Crystal record: NaKH2 (R3m)

NaKH2 was derived from CsRbH2 (R3m) by replacing Rb by K, then replacing Cs by Na.

The geometry is from r2SCAN (our DFT code, 500 eV cutoff) under symmetry constraints. Single-point runs followed with the hybrid HSE06 (Quantum ESPRESSO). Values from PBEsol (VASP) follow a separate relaxation.

Computing times, on virtual CPUs of a shared AMD EPYC server
Method | k-points | One run
r2SCAN (our DFT code) | 9×9×9 | 29 s on 1 CPU
PBEsol (VASP) | 9×9×9 | not given
HSE06 (Quantum ESPRESSO) | 5×5×5 | not given
DD-RSH-CAM (our DFT code) | 5×5×5 | 33 s on 1 CPU
RPA@r2SCAN (VASP) | n/a | not given
One run is the wall time to compute the 4-atom cell from scratch, at fixed geometry with those k-points, plus any analysis of its bands, orbitals and charges, which differs between methods. One run of DD-RSH-CAM (our DFT code) leaves out the run for its permittivity. The RPA's time for a cell covers about twenty starts of its program, on the primitive cell and several k-meshes, which count as one run.

A machine-learned potential finds that this structure, once disturbed, distorts and gains at least 53 meV per atom.

The crystal is trigonal (R3m). Its primitive cell in POSCAR format:
NaKH2
1.0
1.7983 3.1147 0
-1.7983 3.1147 0
0 -2.0765 6.4888
H K Na
2 1 1
Direct
0.4082 0.4082 0.2245
0.2553 0.2553 0.7658
0.8308 0.8308 0.4925
0.9997 0.9997 0.9992

K has 6 H at 2.71 to 2.73 Å; Na has 6 H at 2.54 to 2.57 Å.

At 0 K, r2SCAN finds no imaginary vibration at the zone centre, though PBEsol finds it unstable against strain. The RPA's numerical error is about 5 meV per atom in a crystal with a clear gap and 15 in one without, or at times three times that, so it doesn't resolve smaller differences. In RPA@r2SCAN (VASP), at the r2SCAN geometry, this crystal's formation energy from the elements is −0.224 eV/atom.

Band gap (eV): r2SCAN gives 3.31, HSE06 gives 3.82, PBEsol gives 2.65
Formation energy (eV/atom): r2SCAN gives −0.199, PBEsol gives −0.133
Volume per atom (Å³): r2SCAN gives 18.17, PBEsol gives 17.87
Mean static permittivity: r2SCAN gives 10.6, PBEsol gives 10.8
Mean electronic permittivity: r2SCAN gives 2.76, PBEsol gives 3.09
Highest TO phonon at Γ (cm⁻¹): r2SCAN gives 909, PBEsol gives 875

In r2SCAN the gap is indirect; the valence edge is mainly H s; the conduction edge is mainly Na s and K s. The hybrid DD-RSH-CAM in our DFT code disagrees on the band gap, giving 5.48 eV. Local-orbital LDA in the program CP2K disagrees on the volume per atom, giving 16.18 Å³. The cohesive energies that follow leave out zero-point motion and spin-orbit coupling. Auxiliary-field quantum Monte Carlo (AFQMC, in our DFT code with VASP) gives a cohesive energy of 1.87 ± 0.05 eV/atom at the r2SCAN geometry, while PBEsol gives 1.82, r2SCAN gives 1.83, Hartree-Fock gives 1.27 and the RPA on Hartree-Fock's orbitals gives 1.74.